Relaxed structures: CdSnSi2O6

One point defect at a time was put into CdSnSi2O6: Si-on-Cd antisite; Sn-on-Cd antisite. The perfect cell has 40 atoms. Its lattice was held, and the atoms relaxed.

CdSnSi2O6 (C2/c), relaxed in PBEsol (VASP):
{"group": "C2/c", "cell": {"a": 10.537, "b": 9.268, "c": 5.438, "beta": 104.85}, "sites": [["Cd", "4e", 0, 0.3973, 0.75], ["O", "8f", 0.112, 0.3913, 0.1675], ["O", "8f", 0.1415, 0.2354, 0.6645], ["O", "8f", 0.189, 0.0221, 0.0094], ["Si", "8f", 0.2262, 0.0914, 0.7553], ["Sn", "4e", 0, 0.1994, 0.25]]}

A neutral Si-on-Cd antisite in CdSnSi2O6 (C2/c), 40-atom cell, relaxed in r2SCAN (VASP):
{"group": "C2", "cell": {"a": 13.112, "b": 9.177, "c": 10.664, "beta": 126.73}, "sites": [["Cd", "2b", 0, 0.2084, 0.5], ["Cd", "4c", 0.2375, 0.5297, 0.2378], ["O", "4c", 0.0251, 0.9067, 0.1454], ["O", "4c", 0.0413, 0.3973, 0.671], ["O", "4c", 0.0448, 0.9947, 0.6572], ["O", "4c", 0.0465, 0.4623, 0.1619], ["O", "4c", 0.1142, 0.6396, 0.8309], ["O", "4c", 0.1171, 0.1398, 0.3254], ["O", "4c", 0.133, 0.6021, 0.4195], ["O", "4c", 0.1402, 0.1092, 0.9234], ["O", "4c", 0.2044, 0.8531, 0.5614], ["O", "4c", 0.2053, 0.2433, 0.6], ["O", "4c", 0.2074, 0.7762, 0.096], ["O", "4c", 0.2097, 0.3502, 0.0791], ["Si", "2a", 0, 0.7877, 0], ["Si", "4c", 0.0059, 0.5233, 0.2674], ["Si", "4c", 0.0088, 0.0344, 0.7777], ["Si", "4c", 0.2412, 0.7257, 0.9772], ["Si", "4c", 0.2461, 0.2161, 0.4812], ["Sn", "2a", 0, 0.2947, 0], ["Sn", "2b", 0, 0.8111, 0.5], ["Sn", "4c", 0.2261, 0.4455, 0.7312]]}

A neutral Si-on-Cd antisite in CdSnSi2O6 (C2/c), 40-atom cell, relaxed in PBEsol (VASP):
{"group": "C2", "cell": {"a": 13.06, "b": 9.268, "c": 10.537, "beta": 126.4}, "sites": [["Cd", "2b", 0, 0.2096, 0.5], ["Cd", "4c", 0.2388, 0.532, 0.2381], ["O", "4c", 0.0256, 0.9018, 0.1466], ["O", "4c", 0.0421, 0.3948, 0.6706], ["O", "4c", 0.0453, 0.0027, 0.659], ["O", "4c", 0.0476, 0.4727, 0.1637], ["O", "4c", 0.1127, 0.6434, 0.8185], ["O", "4c", 0.1166, 0.142, 0.3142], ["O", "4c", 0.1337, 0.6002, 0.4331], ["O", "4c", 0.1409, 0.105, 0.9373], ["O", "4c", 0.2048, 0.856, 0.5638], ["O", "4c", 0.2055, 0.2385, 0.597], ["O", "4c", 0.2085, 0.7622, 0.0977], ["O", "4c", 0.2094, 0.3546, 0.0772], ["Si", "2a", 0, 0.7804, 0], ["Si", "4c", 0.0069, 0.5253, 0.2741], ["Si", "4c", 0.0096, 0.0355, 0.7832], ["Si", "4c", 0.2409, 0.7235, 0.9723], ["Si", "4c", 0.2453, 0.2159, 0.4748], ["Sn", "2a", 0, 0.3028, 0], ["Sn", "2b", 0, 0.8164, 0.5], ["Sn", "4c", 0.2297, 0.4393, 0.7334]]}

A neutral Sn-on-Cd antisite in CdSnSi2O6 (C2/c), 40-atom cell, relaxed in r2SCAN (VASP):
{"group": "C2", "cell": {"a": 13.112, "b": 9.177, "c": 10.664, "beta": 126.73}, "sites": [["Cd", "2b", 0, 0.2165, 0.5], ["Cd", "4c", 0.2425, 0.5211, 0.249], ["O", "4c", 0.0386, 0.9048, 0.1757], ["O", "4c", 0.0437, 0.3997, 0.6699], ["O", "4c", 0.046, 0.0009, 0.6515], ["O", "4c", 0.0464, 0.4596, 0.1634], ["O", "4c", 0.1152, 0.638, 0.836], ["O", "4c", 0.1166, 0.1491, 0.3318], ["O", "4c", 0.1322, 0.6025, 0.4177], ["O", "4c", 0.1367, 0.1082, 0.9198], ["O", "4c", 0.2007, 0.8556, 0.5549], ["O", "4c", 0.2085, 0.346, 0.0832], ["O", "4c", 0.2099, 0.2466, 0.6074], ["O", "4c", 0.2118, 0.7801, 0.096], ["Si", "4c", 0.0045, 0.5218, 0.2679], ["Si", "4c", 0.0054, 0.0367, 0.768], ["Si", "4c", 0.2448, 0.724, 0.9787], ["Si", "4c", 0.2486, 0.2193, 0.4872], ["Sn", "2a", 0, 0.2901, 0], ["Sn", "2a", 0, 0.753, 0], ["Sn", "2b", 0, 0.8127, 0.5], ["Sn", "4c", 0.2331, 0.4497, 0.7348]]}

A neutral Sn-on-Cd antisite in CdSnSi2O6 (C2/c), 40-atom cell, relaxed in PBEsol (VASP):
{"group": "C2", "cell": {"a": 13.06, "b": 9.268, "c": 10.537, "beta": 126.4}, "sites": [["Cd", "2b", 0, 0.2181, 0.5], ["Cd", "4c", 0.245, 0.5262, 0.2471], ["O", "4c", 0.0406, 0.8972, 0.18], ["O", "4c", 0.0436, 0.3963, 0.6708], ["O", "4c", 0.0448, 0.0114, 0.6537], ["O", "4c", 0.048, 0.4781, 0.165], ["O", "4c", 0.1147, 0.6431, 0.8214], ["O", "4c", 0.1168, 0.1514, 0.3158], ["O", "4c", 0.1325, 0.6026, 0.4349], ["O", "4c", 0.1347, 0.101, 0.9376], ["O", "4c", 0.2025, 0.8602, 0.5607], ["O", "4c", 0.2081, 0.3532, 0.0769], ["O", "4c", 0.2087, 0.2413, 0.5999], ["O", "4c", 0.2185, 0.7538, 0.1044], ["Si", "4c", 0.0048, 0.037, 0.7745], ["Si", "4c", 0.0059, 0.5265, 0.2763], ["Si", "4c", 0.2464, 0.7189, 0.9745], ["Si", "4c", 0.2474, 0.2198, 0.4772], ["Sn", "2a", 0, 0.3036, 0], ["Sn", "2a", 0, 0.7435, 0], ["Sn", "2b", 0, 0.8204, 0.5], ["Sn", "4c", 0.237, 0.4394, 0.7378]]}
